Computed properties of YLuV2Se8 (I-4)

YLuV2Se8 was modelled from YVO4 (I41/a) by replacing O by Se, then replacing 50% of the Y by Lu in an ordered pattern.

Method
Our DFT code relaxed the cell in HSE06, with our DFT code's soft PAW datasets, plane waves to 420 eV, Gaussian smearing of 0.02 eV. A copy was also relaxed with r2SCAN (our DFT code), the machine-learned potential SevenNet-l3i5 and r2SCAN-L (VASP).

Computing times, on virtual CPUs of a shared AMD EPYC server
Method | k-points | One run
HSE06 (our DFT code) | 4×4×4 | 2 min on 4 CPUs
r2SCAN (our DFT code) | 4×4×4 | 1.7 min on 1 CPU
r2SCAN-L (VASP) | 4×4×4 | not given
rSCAN (VASP) | 4×4×4 | not given
HSE12s (VASP) | 2×2×2 | not given
SevenNet-l3i5 | n/a | under 1 s on 1 CPU
One run is the wall time to compute the 12-atom cell from scratch, at fixed geometry with those k-points, plus any analysis of its bands, orbitals and charges, which differs between methods.

r2SCAN-L is an orbital-free form of r2SCAN, which takes the density's Laplacian in place of the kinetic energy density. r2SCAN-L typically makes a semiconductor's gap 0.8 eV too narrow.

Structure
data_YLuV2Se8
_symmetry_space_group_name_H-M 'I-4'
_symmetry_Int_Tables_number 82
_cell_length_a 6.355
_cell_length_b 6.355
_cell_length_c 14.628
_cell_angle_alpha 90
_cell_angle_beta 90
_cell_angle_gamma 90
loop_
_atom_site_label
_atom_site_fract_x
_atom_site_fract_y
_atom_site_fract_z
Se1 0.2708 0.1437 0.4198
Se2 0.1462 0.2261 0.1722
V1 0 0.5 0.25
V2 0 0 0.5
Lu1 0.5 0 0.25
Y1 0 0 0

Y has 8 Se at 2.94 to 3.05 Å; Lu has 8 Se at 2.90 to 3.02 Å; V has 4 Se at 2.27 to 2.28 Å.

Properties
Property | HSE06 | r2SCAN | SevenNet-l3i5 | r2SCAN-L
Band gap (eV) | 0.85 | 0.30 | n/a | 0.24
Formation energy (eV/atom) | −1.015 | −1.076 | −0.919 | −1.031
Volume per atom (Å³) | 24.62 | 24.76 | 24.21 | 24.78
Harmonic-mean electron mass (m_e) | n/a | 1.265 | n/a | n/a
Harmonic-mean hole mass (m_e) | n/a | 1.08 | n/a | n/a

In HSE06 the gap is direct.

Stability
At 0 K, HSE06 finds no imaginary vibration at the zone centre, though PBEsol in our DFT code finds it unstable against strain.